Relaxed structures: HfTiZr2O8

In HfTiZr2O8, one O atom in 16 (4-fold site) was replaced by H, F or P. All runs used one cell of 24 atoms, in which the atoms and the lattice relaxed.

HfTiZr2O8 (Fmm2), relaxed in r2SCAN:
{"group": "Fmm2", "cell": {"a": 7.117, "b": 7.12, "c": 10.433}, "sites": [["Hf", "4a", 0, 0, 0.5], ["O", "8c", 0, 0.2062, 0.3433], ["O", "8c", 0, 0.2233, 0.091], ["O", "8d", 0.2064, 0, 0.6567], ["O", "8d", 0.2231, 0, 0.909], ["Ti", "4a", 0, 0, 0.0001], ["Zr", "8b", 0.25, 0.25, 0.25]]}

HfTiZr2O8 (started in Fmm2), relaxed in PBEsol (doubtful: it relaxed to a cell whose proportions differ from the given one's by over 8%):
{"group": "I-42m", "cell": {"a": 5.016, "c": 10.365}, "sites": [["Hf", "2a", 0, 0, 0], ["O", "8i", 0.2072, 0.2072, 0.1557], ["O", "8i", 0.2233, 0.2233, 0.4077], ["Ti", "2b", 0, 0, 0.5], ["Zr", "4d", 0, 0.5, 0.25]]}

H substituting for O (4-fold site) in HfTiZr2O8 (Fmm2), 1 in 16, spin-polarized, relaxed in r2SCAN:
24
Lattice="2.5788 2.6208 -5.1894 2.6208 2.5788 5.1894 4.8825 -4.8825 0.0401" pbc="T T T"
Ti 2.582 2.618 -5.027
O 3.895 1.305 -3.605
O 6.131 -0.931 -3.498
Zr 2.538 0.111 -2.595
Zr 5.089 2.662 -2.595
O 6.428 -3.233 -1.61
O 3.496 -1.389 -1.589
O 8.433 -1.228 -1.61
O 6.589 1.703 -1.589
O 3.969 1.231 -0.994
H 6.112 -0.912 -0.89
Hf 2.671 2.529 -0.041
Ti 5.044 0.156 0.264
O 1.241 1.217 0.934
O 3.982 3.959 0.934
O 3.782 -1.118 1.003
O 6.318 1.418 1.003
O 6.384 -1.185 1.549
O 3.712 1.488 1.606
Zr 4.997 -2.334 2.541
Zr 7.534 0.202 2.541
O 3.652 1.547 4.237
O 6.464 -1.265 4.271
Hf 5.06 0.139 5.202

H substituting for O (4-fold site) in HfTiZr2O8 (Fmm2), 1 in 16, spin-polarized, relaxed in PBEsol (doubtful: it relaxed to a cell whose proportions differ from the given one's by over 8%):
24
Lattice="2.5732 2.6093 -5.1507 2.6093 2.5732 5.1507 4.8566 -4.8566 0.0345" pbc="T T T"
Ti 2.574 2.608 -4.97
O 3.882 1.301 -3.586
O 6.113 -0.931 -3.498
Zr 2.521 0.114 -2.573
Zr 5.068 2.661 -2.573
O 6.405 -3.206 -1.589
O 3.485 -1.374 -1.564
O 8.388 -1.223 -1.589
O 6.556 1.697 -1.564
O 3.97 1.213 -0.995
H 6.064 -0.882 -0.924
Hf 2.662 2.52 -0.03
Ti 5.016 0.167 0.267
O 1.251 1.217 0.95
O 3.965 3.932 0.95
O 3.77 -1.101 1.004
O 6.284 1.412 1.004
O 6.343 -1.16 1.505
O 3.716 1.467 1.575
Zr 4.974 -2.313 2.523
Zr 7.496 0.208 2.523
O 6.435 -1.252 4.199
O 3.636 1.547 4.183
Hf 5.037 0.146 5.152

F substituting for O (4-fold site) in HfTiZr2O8 (Fmm2), 1 in 16, spin-polarized, relaxed in r2SCAN:
24
Lattice="2.597 2.6077 -5.2085 2.6077 2.597 5.2085 4.9003 -4.9003 0.0104" pbc="T T T"
Ti 2.604 2.601 -5.046
O 6.179 -0.974 -3.569
O 3.908 1.297 -3.613
Zr 2.56 0.105 -2.605
Zr 5.1 2.645 -2.605
O 6.454 -3.277 -1.656
O 8.482 -1.25 -1.656
O 3.507 -1.419 -1.627
O 6.624 1.698 -1.627
O 3.975 1.229 -0.995
F 6.104 -0.9 -0.939
Hf 2.686 2.518 -0.045
Ti 4.99 0.215 0.347
O 1.253 1.226 0.929
O 3.979 3.952 0.929
O 3.767 -1.127 0.999
O 6.331 1.438 0.999
O 6.388 -1.183 1.538
O 3.724 1.481 1.605
Zr 5.007 -2.343 2.52
Zr 7.547 0.197 2.52
O 6.474 -1.269 4.258
O 3.65 1.554 4.261
Hf 5.066 0.138 5.193

F substituting for O (4-fold site) in HfTiZr2O8 (Fmm2), 1 in 16, spin-polarized, relaxed in PBEsol (doubtful: it relaxed to a cell whose proportions differ from the given one's by over 8%):
24
Lattice="2.5941 2.597 -5.1698 2.597 2.5941 5.1698 4.8709 -4.8709 0.003" pbc="T T T"
Ti 2.6 2.591 -4.981
O 6.162 -0.971 -3.57
O 3.895 1.296 -3.596
Zr 2.544 0.11 -2.582
Zr 5.081 2.647 -2.582
O 6.432 -3.242 -1.631
O 3.491 -1.407 -1.61
O 8.433 -1.24 -1.631
O 6.598 1.7 -1.61
F 6.051 -0.86 -0.959
O 3.981 1.21 -0.996
Hf 2.68 2.511 -0.032
Ti 4.962 0.229 0.35
O 3.755 -1.104 0.995
O 1.267 1.231 0.951
O 6.295 1.436 0.995
O 3.961 3.924 0.951
O 6.339 -1.148 1.483
O 3.732 1.459 1.573
Zr 4.988 -2.318 2.497
Zr 7.509 0.203 2.497
O 6.442 -1.251 4.181
O 3.635 1.556 4.205
Hf 5.041 0.15 5.134

P substituting for O (4-fold site) in HfTiZr2O8 (Fmm2), 1 in 16, spin-polarized, relaxed in r2SCAN:
24
Lattice="2.9375 2.179 -5.4044 2.179 2.9375 5.4044 5.2645 -5.2645 -0.7175" pbc="T T T"
Ti 3.191 1.925 -5.381
O 6.669 -1.552 -4.184
O 4.087 1.03 -3.77
Zr 5.269 -2.677 -3.136
Zr 7.794 -0.152 -3.136
Zr 2.66 -0.086 -2.862
Zr 5.203 2.457 -2.862
O 6.9 -3.884 -2.612
O 9.001 -1.783 -2.612
O 3.686 -1.742 -2.165
O 6.859 1.43 -2.165
P 6.293 -1.176 -1.207
O 4.158 0.958 -1.185
Hf 2.845 2.271 -0.299
Ti 4.999 0.118 0.306
O 3.755 -1.289 0.62
O 6.406 1.361 0.62
O 1.388 1.128 0.742
O 3.988 3.728 0.742
O 6.242 -1.125 1.338
O 3.758 1.359 1.438
O 6.43 -1.314 3.974
O 3.442 1.675 4.23
Hf 5.044 0.072 4.863

P substituting for O (4-fold site) in HfTiZr2O8 (Fmm2), 1 in 16, spin-polarized, relaxed in PBEsol (doubtful: it relaxed to a cell whose proportions differ from the given one's by over 8%):
24
Lattice="2.9224 2.152 -5.4076 2.152 2.9224 5.4076 5.2334 -5.2334 -0.7339" pbc="T T T"
Ti 3.173 1.902 -5.379
O 6.686 -1.611 -4.269
O 4.063 1.011 -3.765
Zr 5.263 -2.651 -3.185
Zr 7.726 -0.188 -3.185
Zr 2.639 -0.079 -2.837
Zr 5.154 2.436 -2.837
O 6.85 -3.861 -2.6
O 8.935 -1.776 -2.6
O 3.687 -1.74 -2.179
O 6.814 1.387 -2.179
P 6.213 -1.138 -1.279
O 4.119 0.956 -1.18
Hf 2.806 2.269 -0.267
Ti 4.958 0.116 0.323
O 3.728 -1.305 0.591
O 6.379 1.347 0.591
O 1.361 1.138 0.772
O 3.936 3.714 0.772
O 6.179 -1.105 1.343
O 3.733 1.341 1.452
O 6.392 -1.318 3.948
O 3.413 1.662 4.225
Hf 5.024 0.05 4.835
